Ti2BAs (Cmcm)

Ti2BAs was built from Zr2BN (Cmcm) by replacing N by As, then replacing Zr by Ti.

How was it computed?
Our DFT code relaxed the cell in r2SCAN, with our DFT code's soft PAW datasets, plane waves to 500 eV, Gaussian smearing of 0.1 eV. A copy was also relaxed with the hybrid HSE06 (our DFT code), PBEsol (our DFT code) and the machine-learned potential PET-OMAD-S.

Computing times, on virtual CPUs of a shared AMD EPYC server
Method | k-points | One run
r2SCAN (our DFT code) | 11×10×10 | 92 s on 1 CPU
r2SCAN (GPAW) | 11×10×10 | not given
PBEsol (our DFT code) | 11×10×10 | 51 s on 1 CPU
SCAN+rVV10 (VASP) | 11×10×10 | not given
r2SCAN+SOC (our DFT code) | 11×10×10 | 2.2 min on 2 CPUs
HSE06 (our DFT code) | 9×8×8 | 38 s on 8 CPUs
PET-OMAD-S | n/a | under 1 s on 1 CPU
One run is the wall time to compute the 8-atom cell from scratch, at fixed geometry with those k-points, plus any analysis of its bands, orbitals and charges, which differs between methods.

HSE06 tends to make a metal's bands too wide and its moments too large, so a GGA is often nearer to measurement. The density of states is a broadened average over interpolated bands, and can be 20% or more from the value at the Fermi level itself.

Where are the atoms?
The crystal is orthorhombic (Cmcm). Its primitive cell in extended XYZ format, in Å:
8
Lattice="0 0 -3.2168 -3.4344 0 0 -1.7172 10.3725 0" pbc="T T T"
B -3.434 9.853 -2.413
B -1.717 0.52 -0.804
As -3.434 3.829 -2.413
As -1.717 6.543 -0.804
Ti -3.434 1.158 -2.413
Ti -1.717 9.214 -0.804
Ti -3.434 7.383 -2.413
Ti -1.717 2.989 -0.804

What does the calculation predict?
Property | r2SCAN | HSE06 | PBEsol | PET-OMAD-S
Formation energy (eV/atom) | −0.822 | −0.840 | −0.798 | −0.802
Volume per atom (Å³) | 14.32 | 13.77 | 13.31 | 13.30
Bulk modulus (GPa) | n/a | n/a | 134 | 124
Density of states at E_F (states/eV per atom) | 0.43 | 0.33 | 0.50 | n/a
Shear modulus (GPa) | n/a | n/a | 105 | 95
Debye temperature from elasticity (K) | n/a | n/a | 596 | 568
Highest phonon at Γ (cm⁻¹) | n/a | 595 | 574 | 572

It has no band gap in r2SCAN, and the states at the Fermi level are mainly Ti d. It has none in HSE06 either.

What is known of its stability?
At 0 K, PBEsol finds no imaginary vibration at the zone centre.